Relaxed structures: CoNiGeSi3

Films of CoNiGeSi3 with (11-20) faces were cut to different thicknesses. Each has the bulk's composition, and bare surfaces. The in-plane lattice was held at the bulk's, and all atoms relaxed.

CoNiGeSi3 (R3m), relaxed in r2SCAN (VASP):
{"group": "R3m", "cell": {"a": 3.816, "c": 18.762}, "sites": [["Co", "3a", 0, 0, 0.0018], ["Ge", "3a", 0, 0, 0.6263], ["Ni", "3a", 0, 0, 0.4986], ["Si", "3a", 0, 0, 0.123], ["Si", "3a", 0, 0, 0.3753], ["Si", "3a", 0, 0, 0.875]]}

CoNiGeSi3 (R3m), relaxed in PBEsol (GPAW):
{"group": "R3m", "cell": {"a": 3.829, "c": 18.824}, "sites": [["Co", "3a", 0, 0, 0.9983], ["Ge", "3a", 0, 0, 0.3738], ["Ni", "3a", 0, 0, 0.5013], ["Si", "3a", 0, 0, 0.125], ["Si", "3a", 0, 0, 0.6247], ["Si", "3a", 0, 0, 0.8769]]}

The (11-20) surface of CoNiGeSi3 (R3m), 3.8 Å film, relaxed in r2SCAN (VASP):
12
Lattice="6.6303 -0.0005 0 -2.1959 6.2343 0 0 0 14.9107" pbc="T T F"
Ni 3.271 0.004 6.425
Ge 5.619 0.728 6.4
Co -1.091 3.144 6.461
Si 3.28 2.419 6.614
Si 1.139 3.862 6.599
Si -1.13 5.429 6.642
Si 2.237 0.745 8.312
Si -0.032 2.312 8.269
Si 2.182 5.536 8.296
Co 0.007 0.027 8.45
Ni 2.173 3.121 8.486
Ge 4.521 3.845 8.511

The (11-20) surface of CoNiGeSi3 (R3m), 3.8 Å film, relaxed in PBEsol (GPAW):
12
Lattice="6.6525 -0.0005 0 -2.2032 6.255 0 0 0 14.9107" pbc="T T F"
Ni 3.283 0.004 6.438
Ge 5.624 0.742 6.388
Co -1.097 3.153 6.474
Si 3.312 2.414 6.612
Si 1.126 3.883 6.594
Si -1.125 5.44 6.63
Si 2.228 0.756 8.317
Si -0.023 2.313 8.281
Si 2.21 5.541 8.299
Co 0.005 0.026 8.437
Ni 2.182 3.131 8.472
Ge 4.522 3.869 8.523

The (11-20) surface of CoNiGeSi3 (R3m), 5.7 Å film, relaxed in r2SCAN (VASP):
18
Lattice="6.6303 -0.0005 0 -2.1959 6.2343 0 0 0 16.8213" pbc="T T F"
Ge 5.63 0.733 6.346
Si 3.248 2.39 6.473
Co -1.088 3.122 6.509
Si 1.112 3.866 6.511
Ni 3.301 0.008 6.567
Si -1.078 5.441 6.558
Co 0.031 0.016 8.411
Si 2.184 0.815 8.411
Si -0.037 2.329 8.411
Ni 2.157 3.125 8.411
Ge 4.424 3.871 8.411
Si 2.248 5.48 8.411
Ni 3.301 0.008 10.255
Si 3.248 2.39 10.348
Co -1.088 3.122 10.313
Si 1.112 3.866 10.311
Si -1.078 5.441 10.263
Ge 5.63 0.733 10.475

The (11-20) surface of CoNiGeSi3 (R3m), 5.7 Å film, relaxed in PBEsol (GPAW):
18
Lattice="6.6525 -0.0005 0 -2.2032 6.255 0 0 0 16.8213" pbc="T T F"
Ge 5.606 0.761 6.363
Si 3.312 2.367 6.488
Co -1.087 3.136 6.518
Si 1.092 3.898 6.53
Ni 3.308 0.003 6.573
Si -1.065 5.446 6.567
Co 0.024 0.019 8.411
Si 2.188 0.81 8.411
Si -0.033 2.34 8.411
Ni 2.176 3.128 8.411
Ge 4.438 3.894 8.411
Si 2.248 5.496 8.411
Ni 3.308 0.003 10.249
Si 3.312 2.367 10.333
Co -1.087 3.136 10.304
Si 1.092 3.898 10.291
Si -1.065 5.446 10.255
Ge 5.606 0.761 10.458

The (11-20) surface of CoNiGeSi3 (R3m), 7.6 Å film, relaxed in r2SCAN (VASP):
24
Lattice="6.6303 -0.0005 0 -2.1959 6.2343 0 0 0 18.732" pbc="T T F"
Ge 5.66 0.723 6.327
Ni 3.291 0.006 6.48
Si 3.221 2.409 6.519
Co -1.069 3.123 6.474
Si 1.157 3.835 6.538
Si -1.106 5.451 6.534
Si 2.173 0.794 8.339
Si 2.227 5.477 8.315
Co 0.02 0.01 8.442
Si -0.024 2.338 8.359
Ge 4.448 3.879 8.374
Ni 2.174 3.124 8.543
Ni 3.272 0.007 10.189
Co -1.077 3.127 10.29
Ge 5.546 0.762 10.359
Si 3.325 2.36 10.417
Si 1.075 3.911 10.393
Si -1.122 5.455 10.373
Si 2.255 0.718 12.194
Si -0.008 2.334 12.198
Si 2.123 5.526 12.213
Co 0.029 0.006 12.258
Ni 2.193 3.123 12.252
Ge 4.562 3.841 12.405

The (11-20) surface of CoNiGeSi3 (R3m), 7.6 Å film, relaxed in PBEsol (GPAW):
24
Lattice="6.6525 -0.0005 0 -2.2032 6.255 0 0 0 18.732" pbc="T T F"
Ge 5.66 0.738 6.319
Ni 3.301 0.005 6.479
Si 3.253 2.406 6.516
Co -1.074 3.134 6.479
Si 1.154 3.853 6.53
Si -1.099 5.46 6.529
Si 2.18 0.797 8.346
Si 2.234 5.495 8.318
Co 0.019 0.011 8.425
Si -0.023 2.345 8.365
Ge 4.459 3.896 8.384
Ni 2.183 3.133 8.532
Ni 3.285 0.005 10.2
Ge 5.56 0.768 10.348
Co -1.083 3.138 10.307
Si 3.336 2.367 10.414
Si 1.079 3.924 10.386
Si -1.125 5.473 10.367
Si 2.255 0.725 12.202
Si 0.003 2.333 12.203
Si 2.152 5.534 12.216
Co 0.027 0.007 12.253
Ni 2.199 3.133 12.253
Ge 4.558 3.866 12.413
